Relaxed structures: RuCuAg

Biaxial strain was applied to RuCuAg in the (110) plane. Positive strain is tensile. The atoms and the rest of the lattice relaxed, so that the only stress is the imposed one.

RuCuAg (I4mm), +0.5% biaxial strain in the (110) plane, relaxed in PBEsol (VASP):
{"group": "Fmm2", "cell": {"a": 3.682, "b": 3.725, "c": 12.113}, "sites": [["Ag", "4a", 0, 0, 0.6713], ["Cu", "4a", 0, 0, 0.3381], ["Ru", "4a", 0, 0, 0.9906]]}

RuCuAg (I4mm), +1% biaxial strain in the (110) plane, relaxed in PBEsol (VASP):
{"group": "Fmm2", "cell": {"a": 3.659, "b": 3.743, "c": 12.173}, "sites": [["Ag", "4a", 0, 0, 0.6712], ["Cu", "4a", 0, 0, 0.3382], ["Ru", "4a", 0, 0, 0.9906]]}

RuCuAg (I4mm), +1.5% biaxial strain in the (110) plane, relaxed in PBEsol (VASP):
{"group": "Fmm2", "cell": {"a": 3.634, "b": 3.762, "c": 12.234}, "sites": [["Ag", "4a", 0, 0, 0.6711], ["Cu", "4a", 0, 0, 0.3383], ["Ru", "4a", 0, 0, 0.9906]]}

RuCuAg (I4mm), +1.5% biaxial strain in the (110) plane, other dimensions held, relaxed in PBEsol (VASP):
{"group": "Fmm2", "cell": {"a": 3.706, "b": 3.762, "c": 12.234}, "sites": [["Ag", "4a", 0, 0, 0.6709], ["Cu", "4a", 0, 0, 0.3388], ["Ru", "4a", 0, 0, 0.9903]]}
